Crystal record: SrCaLa4In2N2 (I4/mmm)

This crystal was modelled from SrLa2InN (P4/mmm) by replacing 50% of the Sr by Ca in an ordered pattern.

Method
Structure relaxed by r2SCAN in our DFT code. Relaxed separately: the hybrid HSE06 (our DFT code) and PBEsol (our DFT code).

Computing times, on virtual CPUs of a shared AMD EPYC server
Method | k-points | One run
r2SCAN (our DFT code) | 6×6×6 | 85 s on 1 CPU
r2SCAN (VASP) | 6×6×6 | not given
PBEsol (our DFT code) | 6×6×6 | 48 s on 1 CPU
v2-sregTM (VASP) | 6×6×6 | not given
rSCAN (VASP) | 6×6×6 | not given
HSE06 (our DFT code) | 6×6×6 | 63 s on 8 CPUs
HISS (our DFT code) | 6×6×6 | 76 s on 8 CPUs
One run is the wall time to compute the 10-atom cell from scratch, at fixed geometry with those k-points, plus any analysis of its bands, orbitals and charges, which differs between methods.

HSE06 tends to make a metal's bands too wide and its moments too large, so a GGA is often nearer to measurement. The density of states is a broadened average over interpolated bands, and can be 20% or more from the value at the Fermi level itself.

Properties
Property | Method and value
Formation energy (eV/atom) | r2SCAN gives −0.970, HSE06 gives −0.879, PBEsol gives −0.845
Volume per atom (Å³) | r2SCAN gives 26.90, HSE06 gives 26.89, PBEsol gives 25.85
Bulk modulus (GPa) | HSE06 gives 63, PBEsol gives 64
Density of states within 0.4 eV of E_F (states/eV per atom) | r2SCAN gives 0.46, HSE06 gives 0.34, PBEsol gives 0.58
Shear modulus (GPa) | HSE06 gives 45, PBEsol gives 41
Debye temperature from elasticity (K) | HSE06 gives 307, PBEsol gives 292

It has no band gap in r2SCAN, and the states at the Fermi level are mainly La d and In p. It has none in HSE06 or HISS either.

Stability
At 0 K, r2SCAN finds a vibration that is very soft or unstable.

Structure
data_SrCaLa4In2N2
_symmetry_space_group_name_H-M 'I4/mmm'
_symmetry_Int_Tables_number 139
_cell_length_a 7.259
_cell_length_b 7.259
_cell_length_c 10.211
_cell_angle_alpha 90
_cell_angle_beta 90
_cell_angle_gamma 90
loop_
_atom_site_label
_atom_site_fract_x
_atom_site_fract_y
_atom_site_fract_z
N1 0 0 0.2428
Ca1 0 0 0
Sr1 0 0 0.5
In1 0 0.5 0
La1 0.25 0.25 0.25